Relaxed structures: Ta6CrAlC4

One point defect at a time was put into Ta6CrAlC4: Cr vacancy; Ta vacancy (site 1 of 3); Al-on-Ta antisite (site 1 of 3). The perfect cell has 48 atoms. Its lattice was held, and the atoms relaxed.

Ta6CrAlC4 (P-6m2), relaxed in r2SCAN:
{"group": "P-6m2", "cell": {"a": 3.101, "c": 18.686}, "sites": [["Al", "1a", 0, 0, 0], ["C", "2h", "1/3", "2/3", 0.3253], ["C", "2i", "2/3", "1/3", 0.1851], ["Cr", "1b", 0, 0, 0.5], ["Ta", "2g", 0, 0, 0.2542], ["Ta", "2h", "1/3", "2/3", 0.1193], ["Ta", "2i", "2/3", "1/3", 0.3959]]}

Ta6CrAlC4 (P-6m2), relaxed in PBEsol:
{"group": "P-6m2", "cell": {"a": 3.085, "c": 18.606}, "sites": [["Al", "1a", 0, 0, 0], ["C", "2h", "1/3", "2/3", 0.3259], ["C", "2i", "2/3", "1/3", 0.1852], ["Cr", "1b", 0, 0, 0.5], ["Ta", "2g", 0, 0, 0.2546], ["Ta", "2h", "1/3", "2/3", 0.1198], ["Ta", "2i", "2/3", "1/3", 0.3957]]}

A neutral Cr vacancy in Ta6CrAlC4 (P-6m2), 48-atom cell, spin-polarized, relaxed in r2SCAN:
{"group": "P-6m2", "cell": {"a": 6.202, "c": 18.686}, "sites": [["Al", "1e", "2/3", "1/3", 0], ["Al", "3j", 0.1666, 0.3331, 0], ["C", "2g", 0, 0, 0.1839], ["C", "2h", "1/3", "2/3", 0.3251], ["C", "6n", 0.0008, 0.5004, 0.1838], ["C", "6n", 0.335, 0.1675, 0.3231], ["Cr", "3k", 0.1634, 0.3269, 0.5], ["Ta", "2g", 0, 0, 0.3889], ["Ta", "2h", "1/3", "2/3", 0.1177], ["Ta", "2i", "2/3", "1/3", 0.2527], ["Ta", "6n", 0.1669, 0.3338, 0.2538], ["Ta", "6n", 0.3331, 0.1666, 0.1176], ["Ta", "6n", 0.5017, 0.0034, 0.392]]}

A neutral Cr vacancy in Ta6CrAlC4 (P-6m2), 48-atom cell, spin-polarized, relaxed in PBEsol:
{"group": "P-6m2", "cell": {"a": 6.17, "c": 18.606}, "sites": [["Al", "1a", 0, 0, 0], ["Al", "3j", 0.5004, 0.0007, 0], ["C", "2h", "1/3", "2/3", 0.1873], ["C", "2i", "2/3", "1/3", 0.3294], ["C", "6n", 0.1663, 0.3326, 0.3281], ["C", "6n", 0.3338, 0.1669, 0.1871], ["Cr", "3k", 0.5073, 0.0145, 0.5], ["Ta", "2g", 0, 0, 0.256], ["Ta", "2h", "1/3", "2/3", 0.3979], ["Ta", "2i", "2/3", "1/3", 0.1209], ["Ta", "6n", 0.1669, 0.3337, 0.1207], ["Ta", "6n", 0.3339, 0.167, 0.398], ["Ta", "6n", 0.5001, 0.0001, 0.2576]]}

A neutral Ta vacancy (site 1 of 3) in Ta6CrAlC4 (P-6m2), 48-atom cell, relaxed in r2SCAN:
{"group": "P3m1", "cell": {"a": 6.202, "c": 18.686}, "sites": [["Al", "1b", "1/3", "2/3", 0.9975], ["Al", "3d", 0.3187, 0.1593, 0.9971], ["C", "1a", 0, 0, 0.3252], ["C", "1a", 0, 0, 0.6758], ["C", "1c", "2/3", "1/3", 0.184], ["C", "1c", "2/3", "1/3", 0.8179], ["C", "3d", 0.0001, 0.5001, 0.325], ["C", "3d", 0.1671, 0.3342, 0.1841], ["C", "3d", 0.1686, 0.3371, 0.8164], ["C", "3d", 0.5, 0, 0.6756], ["Cr", "1b", "1/3", "2/3", 0.4996], ["Cr", "3d", 0.3354, 0.1677, 0.5004], ["Ta", "1a", 0, 0, 0.1187], ["Ta", "1b", "1/3", "2/3", 0.2538], ["Ta", "1b", "1/3", "2/3", 0.7402], ["Ta", "1c", "2/3", "1/3", 0.395], ["Ta", "1c", "2/3", "1/3", 0.6087], ["Ta", "3d", 0.0073, 0.5036, 0.8787], ["Ta", "3d", 0.1659, 0.3318, 0.6063], ["Ta", "3d", 0.1667, 0.3333, 0.3956], ["Ta", "3d", 0.3297, 0.1649, 0.7497], ["Ta", "3d", 0.3332, 0.1666, 0.2533], ["Ta", "3d", 0.5001, 0.0003, 0.1189]]}

A neutral Ta vacancy (site 1 of 3) in Ta6CrAlC4 (P-6m2), 48-atom cell, relaxed in PBEsol:
{"group": "P3m1", "cell": {"a": 6.17, "c": 18.606}, "sites": [["Al", "1b", "1/3", "2/3", 0.9974], ["Al", "3d", 0.3192, 0.1596, 0.9968], ["C", "1a", 0, 0, 0.3259], ["C", "1a", 0, 0, 0.6752], ["C", "1c", "2/3", "1/3", 0.1842], ["C", "1c", "2/3", "1/3", 0.8174], ["C", "3d", 0.0002, 0.5001, 0.3256], ["C", "3d", 0.167, 0.3341, 0.1841], ["C", "3d", 0.1674, 0.3349, 0.8167], ["C", "3d", 0.5, 0, 0.6751], ["Cr", "1b", "1/3", "2/3", 0.4999], ["Cr", "3d", 0.3351, 0.1676, 0.5003], ["Ta", "1a", 0, 0, 0.1193], ["Ta", "1b", "1/3", "2/3", 0.2541], ["Ta", "1b", "1/3", "2/3", 0.7408], ["Ta", "1c", "2/3", "1/3", 0.395], ["Ta", "1c", "2/3", "1/3", 0.6089], ["Ta", "3d", 0.0069, 0.5035, 0.8781], ["Ta", "3d", 0.1662, 0.3324, 0.6065], ["Ta", "3d", 0.1667, 0.3334, 0.3954], ["Ta", "3d", 0.3301, 0.1651, 0.7487], ["Ta", "3d", 0.3332, 0.1666, 0.2537], ["Ta", "3d", 0.5001, 0.0002, 0.1195]]}

A neutral Al-on-Ta antisite (site 1 of 3) in Ta6CrAlC4 (P-6m2), 48-atom cell, relaxed in r2SCAN:
{"group": "P3m1", "cell": {"a": 6.202, "c": 18.686}, "sites": [["Al", "1a", 0, 0, 0.8779], ["Al", "1b", "1/3", "2/3", 0.9987], ["Al", "3d", 0.324, 0.162, 0.9997], ["C", "1a", 0, 0, 0.3249], ["C", "1a", 0, 0, 0.6752], ["C", "1c", "2/3", "1/3", 0.1844], ["C", "1c", "2/3", "1/3", 0.816], ["C", "3d", 0.0001, 0.5, 0.3249], ["C", "3d", 0.1652, 0.3304, 0.8161], ["C", "3d", 0.167, 0.3339, 0.1847], ["C", "3d", 0.5002, 0.0004, 0.675], ["Cr", "1b", "1/3", "2/3", 0.5004], ["Cr", "3d", 0.3341, 0.167, 0.4999], ["Ta", "1a", 0, 0, 0.1188], ["Ta", "1b", "1/3", "2/3", 0.254], ["Ta", "1b", "1/3", "2/3", 0.7453], ["Ta", "1c", "2/3", "1/3", 0.3954], ["Ta", "1c", "2/3", "1/3", 0.6065], ["Ta", "3d", 0.0005, 0.5002, 0.1187], ["Ta", "3d", 0.0023, 0.5011, 0.8806], ["Ta", "3d", 0.1665, 0.3331, 0.3957], ["Ta", "3d", 0.1672, 0.3344, 0.6049], ["Ta", "3d", 0.3331, 0.1665, 0.747], ["Ta", "3d", 0.3334, 0.1667, 0.2536]]}

A neutral Al-on-Ta antisite (site 1 of 3) in Ta6CrAlC4 (P-6m2), 48-atom cell, relaxed in PBEsol:
{"group": "P3m1", "cell": {"a": 6.17, "c": 18.606}, "sites": [["Al", "1a", 0, 0, 0.878], ["Al", "1b", "1/3", "2/3", 0.9987], ["Al", "3d", 0.3259, 0.1629, 0.9998], ["C", "1a", 0, 0, 0.3255], ["C", "1a", 0, 0, 0.6745], ["C", "1c", "2/3", "1/3", 0.1845], ["C", "1c", "2/3", "1/3", 0.8157], ["C", "3d", 0.0001, 0.5001, 0.3256], ["C", "3d", 0.1652, 0.3303, 0.8159], ["C", "3d", 0.1669, 0.3337, 0.1848], ["C", "3d", 0.5001, 0.0002, 0.6744], ["Cr", "1b", "1/3", "2/3", 0.5005], ["Cr", "3d", 0.3346, 0.1673, 0.4999], ["Ta", "1a", 0, 0, 0.1192], ["Ta", "1b", "1/3", "2/3", 0.2544], ["Ta", "1b", "1/3", "2/3", 0.745], ["Ta", "1c", "2/3", "1/3", 0.3952], ["Ta", "1c", "2/3", "1/3", 0.6068], ["Ta", "3d", 0.0006, 0.5003, 0.1193], ["Ta", "3d", 0.0023, 0.5012, 0.8799], ["Ta", "3d", 0.1665, 0.3331, 0.3955], ["Ta", "3d", 0.1672, 0.3344, 0.6051], ["Ta", "3d", 0.3331, 0.1666, 0.7465], ["Ta", "3d", 0.3334, 0.1667, 0.254]]}
